BeMg4SSe4 (R3m)

BeMg4SSe4 was derived from BeCd4SSe4 (R3m; itself made from CdSe by substitution) by replacing Cd by Mg.

We optimised the atoms and lattice with plane-wave r2SCAN, keeping the symmetry. For comparison we relaxed it with the hybrid HSE06 and PBEsol.

Computing times, on virtual CPUs of a shared AMD EPYC server
Method | k-points | One run
r2SCAN | 8×8×8 | 3.6 min on 1 CPU
PBEsol | 8×8×8 | 2.1 min on 1 CPU
r2SCAN+D4+SOC | 8×8×8 | 3.4 min on 4 CPUs
DD-r2SCANH | 4×4×4 | 2.4 min on 4 CPUs
HSE06 | 4×4×4 | 1.9 min on 2 CPUs
One run is the wall time to compute the 10-atom cell from scratch, at fixed geometry with those k-points, plus any analysis of its bands, orbitals and charges, which differs between methods. One run of DD-r2SCANH leaves out the run for its permittivity. Semilocal runs correct the energies, forces and stresses of HSE06 for a coarse k-mesh, and a single run's time leaves them out.

The formation energy's elemental references include the S8 molecule. The HSE06 k-mesh is coarse, which can put its gap about 0.05 eV off.

The crystal is trigonal (R3m). Its primitive cell in JSON:
{"lattice_angstrom": [[4.0453, 0.0, 0.0], [-2.0227, -3.5034, 0.0], [0.0, 2.3356, -16.7241]], "species": ["Be", "S", "Se", "Se", "Se", "Se", "Mg", "Mg", "Mg", "Mg"], "fractional": [[0.2002, 0.4004, 0.6007], [0.9475, 0.895, 0.8425], [0.3489, 0.6979, 0.0468], [0.7527, 0.5054, 0.2581], [0.1561, 0.3121, 0.4682], [0.5467, 0.0935, 0.6402], [0.9961, 0.9923, 0.9884], [0.3999, 0.7999, 0.1998], [0.8037, 0.6074, 0.4112], [0.5981, 0.1962, 0.7943]]}

Property | Method and value
Band gap (eV) | r2SCAN gives 3.29, HSE06 gives 3.60, PBEsol gives 2.51
Formation energy (eV/atom) | r2SCAN gives −1.342, HSE06 gives −1.288, PBEsol gives −1.115
Volume per atom (Å³) | r2SCAN gives 23.70, HSE06 gives 23.70, PBEsol gives 23.49
Mean static permittivity | r2SCAN gives 7.4, PBEsol gives 7.7

In r2SCAN the gap is direct; the valence edge is mainly Se p; the conduction edge is mainly Mg s and Se s. The hybrid DD-r2SCANH in a DFT program disagrees on the band gap, giving 4.51 eV.

At 0 K, r2SCAN finds no imaginary vibration at the zone centre.